GePb3 (I-42d)

This crystal was modelled from GeSi3 (I-42d; itself made from Si by substitution) by replacing Si by Pb.

Our DFT code relaxed the cell in r2SCAN, with our DFT code's soft PAW datasets, plane waves to 500 eV, Gaussian smearing of 0.1 eV. A copy was also relaxed with the hybrid HSE06 (our DFT code) and PBEsol (our DFT code).

Computing times, on virtual CPUs of a shared AMD EPYC server
Method | k-points | One run
r2SCAN (our DFT code) | 9×9×9 | 3.7 min on 1 CPU
PBEsol (our DFT code) | 9×9×9 | 2.3 min on 1 CPU
LAK (VASP) | 9×9×9 | not given
TASK (VASP) | 9×9×9 | not given
HISS+SOC (our DFT code) | 5×5×5 | 3.9 min on 16 CPUs
HSE06 (our DFT code) | 9×9×9 | 2 min on 16 CPUs
One run is the wall time to compute the 8-atom cell from scratch, at fixed geometry with those k-points, plus any analysis of its bands, orbitals and charges, which differs between methods.

HSE06 tends to make a metal's bands too wide and its moments too large, so a GGA is often nearer to measurement. The density of states is a broadened average over interpolated bands, and can be 20% or more from the value at the Fermi level itself.

The crystal is tetragonal (I-42d). Its primitive cell in POSCAR format:
GePb3
1.0
-3.3351 6.5948 -3.3351
3.3351 6.5948 3.3351
3.3351 -6.5948 -3.3351
Pb Ge
6 2
Direct
0.375 0.8442 0.9692
0.5942 0.625 0.4692
0.75 0.25 0.5
0.875 0.4058 0.0308
0 0 0
0.1558 0.125 0.5308
0.5 0.5 0
0.25 0.75 0.5

Method | Formation energy (eV/atom) | Volume per atom (Å³) | Density of states at E_F (states/eV per atom)
r2SCAN | 0.202 | 36.68 | 0.20
HSE06 | 0.257 | 36.48 | 0.17
PBEsol | 0.303 | 36.13 | 0.23

It has no band gap in r2SCAN, and the states at the Fermi level are mainly Pb p and Ge p. It has none in HSE06 either. LAK in the program VASP disagrees on the volume per atom, giving 40.11 Å³. Local-orbital LDA in the program CP2K disagrees on the volume per atom, giving 33.03 Å³.

At 0 K, r2SCAN finds no imaginary vibration at the zone centre, though PBEsol finds a vibration that is very soft or unstable. In r2SCAN it is unstable against its elements.